Relaxed structures: Sr2Si3

In Sr2Si3, a fraction x of the Sr atoms was replaced by Ba. Every composition used one cell of 10 atoms with 4 of these sites, and the atoms and the lattice relaxed.

Sr2Si3 (Cmcm), unstable to distortion according to a learned potential, relaxed in PBEsol (Quantum ESPRESSO):
{"group": "Cmcm", "cell": {"a": 4.674, "b": 25.516, "c": 3.989}, "sites": [["Si", "4c", 0, 0.3303, 0.25], ["Si", "4c", 0, 0.3829, 0.75], ["Si", "4c", 0, 0.476, 0.75], ["Sr", "4c", 0, 0.0707, 0.75], ["Sr", "4c", 0, 0.2022, 0.25]]}

BaSr3Si6 (Amm2), unstable to distortion according to a learned potential, relaxed in PBEsol (Quantum ESPRESSO):
{"group": "Amm2", "cell": {"a": 4.001, "b": 4.808, "c": 25.507}, "sites": [["Ba", "2a", 0, 0, 0.929], ["Si", "2a", 0, 0, 0.3286], ["Si", "2a", 0, 0, 0.525], ["Si", "2a", 0, 0, 0.6178], ["Si", "2b", 0.5, 0, 0.3815], ["Si", "2b", 0.5, 0, 0.4768], ["Si", "2b", 0.5, 0, 0.6703], ["Sr", "2a", 0, 0, 0.2018], ["Sr", "2b", 0.5, 0, 0.0711], ["Sr", "2b", 0.5, 0, 0.7979]]}

BaSrSi3 (Amm2), unstable to distortion according to a learned potential, relaxed in PBEsol (Quantum ESPRESSO):
{"group": "Amm2", "cell": {"a": 4.037, "b": 4.831, "c": 25.862}, "sites": [["Ba", "2a", 0, 0, 0.2032], ["Ba", "2a", 0, 0, 0.9303], ["Si", "2a", 0, 0, 0.3324], ["Si", "2a", 0, 0, 0.5237], ["Si", "2a", 0, 0, 0.6147], ["Si", "2b", 0.5, 0, 0.3839], ["Si", "2b", 0.5, 0, 0.4773], ["Si", "2b", 0.5, 0, 0.6646], ["Sr", "2b", 0.5, 0, 0.0695], ["Sr", "2b", 0.5, 0, 0.8003]]}

Ba3SrSi6 (Amm2), relaxed in PBEsol (Quantum ESPRESSO):
{"group": "Amm2", "cell": {"a": 4.032, "b": 4.973, "c": 25.812}, "sites": [["Ba", "2a", 0, 0, 0.0698], ["Ba", "2b", 0.5, 0, 0.203], ["Ba", "2b", 0.5, 0, 0.9298], ["Si", "2a", 0, 0, 0.3834], ["Si", "2a", 0, 0, 0.4762], ["Si", "2a", 0, 0, 0.6665], ["Si", "2b", 0.5, 0, 0.3318], ["Si", "2b", 0.5, 0, 0.5233], ["Si", "2b", 0.5, 0, 0.6158], ["Sr", "2a", 0, 0, 0.8004]]}

Ba2Si3 (Cmcm), relaxed in PBEsol (Quantum ESPRESSO):
{"group": "Cmcm", "cell": {"a": 5.005, "b": 26.068, "c": 4.051}, "sites": [["Ba", "4c", 0, 0.0692, 0.25], ["Ba", "4c", 0, 0.2021, 0.75], ["Si", "4c", 0, 0.3357, 0.75], ["Si", "4c", 0, 0.3854, 0.25], ["Si", "4c", 0, 0.4769, 0.25]]}
